Relaxed structures: Hg4SSe2Te

One point defect at a time was put into Hg4SSe2Te: Se vacancy (site 1 of 2); Hg vacancy (next to 1 S, 1 Se and 2 Te). The perfect cell has 32 atoms. Its lattice was held, and the atoms relaxed.

Hg4SSe2Te (P1), relaxed in r2SCAN+D3(BJ)-ATM:
32
Lattice="-5.9348 2.191 -7.4237 -7.2705 -6.5712 0.0149 -1.3379 8.7636 7.4398" pbc="T T T"
Hg -9.866 -2.192 -5.388
Se -7.225 2.191 -5.033
Hg -6.425 0 -3.711
Hg -6.426 4.381 -3.71
S -11.198 -2.188 -3.201
S -3.927 0.001 -3.216
S -11.198 2.193 -3.201
Hg -3.309 2.192 -1.963
Hg -10.581 0.002 -1.948
Hg -10.581 4.384 -1.947
Se -7.959 -4.38 -1.479
Se -7.959 0.002 -1.479
Se -7.96 4.383 -1.478
Hg -7.468 -2.19 -0.026
Hg -0.197 0 -0.041
Hg -7.469 2.192 -0.026
Hg -7.469 6.573 -0.025
Te -4.679 -2.191 0.473
Te -4.68 2.191 0.473
Te -11.951 4.382 0.489
Te -4.68 6.572 0.473
Hg -3.931 -0.001 2.036
Hg -3.932 4.38 2.036
Hg -11.203 2.191 2.051
Se -8.562 -2.19 2.406
Se -8.562 2.192 2.406
Se -8.563 6.573 2.407
Hg -7.762 0 3.729
Hg -7.763 4.382 3.729
S -5.264 4.384 4.223
Hg -4.647 6.574 5.477
Se -2.025 6.574 5.946

A neutral Se vacancy (site 1 of 2) in Hg4SSe2Te (P1), 32-atom cell, relaxed in r2SCAN:
31
Lattice="-5.9598 2.2004 -7.4595 -7.2984 -6.5993 0.0129 -1.3408 8.8009 7.4734" pbc="T T T"
Se -7.434 2.218 -5.15
Hg -6.471 4.353 -3.813
S -11.268 -2.105 -3.509
S -4.063 0.163 -3.387
Hg -6.573 0.495 -3.373
S -11.392 2.204 -3.166
Hg -3.22 2.486 -2.256
Hg -10.836 -0.114 -2
Hg -10.855 4.342 -1.779
Hg -3.814 -1.553 -1.67
Se -8.114 4.298 -1.577
Se -8.017 -4.455 -1.47
Se -8.139 0.003 -1.355
Hg -7.384 6.64 -0.649
Hg -7.311 -2.231 -0.079
Hg -7.281 10.85 0.028
Hg -7.389 2.295 0.111
Te -4.615 2.137 0.371
Te -4.836 6.323 0.506
Te -4.615 -2.569 0.678
Te -11.931 4.77 0.744
Hg -11.655 2.193 1.507
Hg -4.263 -0.147 2.004
Se -8.654 -2.216 2.35
Se -8.837 2.162 2.334
Hg -3.998 4.029 2.338
Hg -8.769 6.617 2.379
Hg -7.949 -0.004 3.696
Hg -7.702 3.879 3.909
S -5.355 4.45 4.384
Se -2.249 6.719 5.915

A neutral Se vacancy (site 1 of 2) in Hg4SSe2Te (P1), 32-atom cell, relaxed in PBEsol:
31
Lattice="-5.9067 2.1793 -7.4085 -7.2323 -6.5386 0.0112 -1.3245 8.7172 7.419" pbc="T T T"
Se -7.343 2.195 -5.098
Hg -6.428 4.357 -3.766
S -11.163 -2.157 -3.505
Hg -6.454 0.411 -3.419
S -3.998 0.027 -3.22
S -11.259 2.173 -3.199
Hg -10.705 -0.137 -2.089
Hg -3.385 2.387 -2.112
Hg -10.781 4.256 -1.788
Se -8.053 4.296 -1.57
Se -8.029 -4.372 -1.433
Se -8.058 -0.022 -1.402
Hg -7.267 6.55 -0.529
Hg -7.246 -2.184 -0.042
Hg -7.424 2.234 0.013
Hg -7.248 10.837 0.021
Te -4.661 2.131 0.412
Te -4.685 6.502 0.467
Te -4.599 -2.59 0.704
Te -11.826 4.782 0.701
Hg -4.15 -0.164 1.928
Hg -11.445 2.329 1.857
Hg -4.028 4.258 2.096
Se -8.607 -2.182 2.326
Se -8.707 2.166 2.337
Hg -8.701 6.525 2.269
Hg -7.85 -0.015 3.663
Hg -7.733 3.981 3.956
S -5.306 4.382 4.266
Hg -4.926 6.669 5.633
Se -2.161 6.64 5.894

A neutral Se vacancy (site 1 of 2) in Hg4SSe2Te (P1), 32-atom cell, relaxed in r2SCAN+D3(BJ)-ATM:
31
Lattice="-5.9348 2.191 -7.4237 -7.2705 -6.5712 0.0149 -1.3379 8.7636 7.4398" pbc="T T T"
Se -7.406 2.208 -5.126
Hg -6.427 4.332 -3.8
S -11.203 -2.1 -3.505
S -4.046 0.138 -3.37
Hg -6.55 0.47 -3.368
S -11.345 2.2 -3.142
Hg -3.231 2.449 -2.247
Hg -10.801 -0.118 -1.984
Hg -10.821 4.331 -1.762
Hg -3.776 -1.602 -1.67
Se -8.085 4.28 -1.583
Se -7.993 -4.432 -1.463
Se -8.11 -0.001 -1.347
Hg -7.371 6.611 -0.637
Hg -7.274 -2.221 -0.075
Hg -7.246 10.825 0.035
Hg -7.366 2.288 0.101
Te -4.599 2.13 0.371
Te -4.826 6.293 0.509
Te -4.591 -2.576 0.693
Te -11.872 4.762 0.762
Hg -11.612 2.183 1.514
Hg -4.251 -0.149 1.994
Se -8.612 -2.201 2.343
Se -8.805 2.167 2.324
Hg -3.971 4.021 2.331
Hg -8.773 6.589 2.366
Hg -7.915 0.012 3.677
Hg -7.681 3.897 3.891
S -5.332 4.453 4.369
Se -2.237 6.702 5.891

A neutral Hg vacancy (next to 1 S, 1 Se and 2 Te) in Hg4SSe2Te (P1), 32-atom cell, relaxed in r2SCAN:
31
Lattice="-5.9598 2.2004 -7.4595 -7.2984 -6.5993 0.0129 -1.3408 8.8009 7.4734" pbc="T T T"
Se -7.232 2.19 -5.074
Hg -6.441 -0.125 -3.884
Hg -6.479 4.414 -3.615
S -11.264 -2.204 -3.409
S -3.955 0.011 -3.219
S -11.267 2.164 -3.222
Hg -10.619 -0.184 -2.03
Hg -3.369 2.37 -2.033
Hg -10.785 4.338 -1.907
Se -8.019 -4.415 -1.514
Se -7.969 -0.031 -1.498
Se -8.055 4.413 -1.446
Hg -7.303 -2.224 -0.102
Hg -7.506 2.181 -0.043
Hg -7.495 6.599 0.097
Te -4.681 2.117 0.482
Te -4.66 6.694 0.465
Te -4.608 -2.587 0.638
Te -11.892 4.784 0.63
Hg -3.914 -0.168 2.032
Hg -3.957 4.413 2.031
Hg -11.23 2.374 2.059
Se -8.59 -2.22 2.358
Se -8.573 2.249 2.423
Se -8.835 6.604 2.361
Hg -7.864 -0.035 3.728
Hg -7.771 4.596 3.693
S -5.277 4.416 4.236
Hg -4.734 6.671 5.631
Se -2.021 6.614 6.015
Hg -8.647 2.211 7.43

A neutral Hg vacancy (next to 1 S, 1 Se and 2 Te) in Hg4SSe2Te (P1), 32-atom cell, relaxed in PBEsol:
31
Lattice="-5.9067 2.1793 -7.4085 -7.2323 -6.5386 0.0112 -1.3245 8.7172 7.419" pbc="T T T"
Se -7.173 2.162 -5.041
Hg -6.425 -0.129 -3.82
Hg -6.414 4.36 -3.629
S -11.145 -2.185 -3.404
S -3.934 -0.005 -3.2
S -11.157 2.159 -3.191
Hg -3.343 2.315 -2.056
Hg -10.527 -0.159 -2.041
Hg -10.654 4.335 -1.889
Se -7.946 -4.375 -1.495
Se -7.895 -0.041 -1.471
Se -7.96 4.376 -1.447
Hg -7.223 -2.216 -0.075
Hg -7.415 2.17 -0.046
Hg -7.413 6.539 0.094
Te -4.61 6.626 0.45
Te -4.622 2.097 0.465
Te -11.756 4.777 0.646
Te -4.541 -2.598 0.651
Hg -3.902 -0.171 2.011
Hg -11.152 2.351 2.031
Hg -3.92 4.367 2.01
Se -8.506 -2.19 2.347
Se -8.78 6.539 2.323
Se -8.504 2.219 2.392
Hg -7.786 -0.02 3.723
Hg -7.746 4.526 3.663
S -5.246 4.379 4.189
Hg -4.685 6.577 5.575
Se -1.995 6.561 5.985
Hg -8.546 2.197 7.394

A neutral Hg vacancy (next to 1 S, 1 Se and 2 Te) in Hg4SSe2Te (P1), 32-atom cell, relaxed in r2SCAN+D3(BJ)-ATM:
31
Lattice="-5.9348 2.191 -7.4237 -7.2705 -6.5712 0.0149 -1.3379 8.7636 7.4398" pbc="T T T"
Se -7.197 2.179 -5.048
Hg -6.419 -0.134 -3.866
Hg -6.444 4.398 -3.598
S -11.205 -2.197 -3.417
S -3.944 0.004 -3.199
S -11.223 2.156 -3.197
Hg -10.576 -0.19 -2.02
Hg -3.362 2.36 -2.028
Hg -10.75 4.328 -1.89
Se -7.99 -4.398 -1.509
Se -7.934 -0.037 -1.489
Se -8.025 4.397 -1.445
Hg -7.265 -2.221 -0.097
Hg -7.481 2.173 -0.047
Hg -7.477 6.571 0.102
Te -4.665 2.102 0.477
Te -4.649 6.674 0.458
Te -11.838 4.791 0.647
Te -4.581 -2.604 0.656
Hg -3.895 -0.167 2.033
Hg -3.944 4.397 2.013
Hg -11.184 2.364 2.06
Se -8.558 -2.21 2.346
Se -8.833 6.574 2.349
Se -8.538 2.243 2.414
Hg -7.835 -0.035 3.713
Hg -7.743 4.585 3.676
S -5.259 4.402 4.216
Hg -4.72 6.637 5.618
Se -2.013 6.592 5.99
Hg -8.608 2.208 7.4
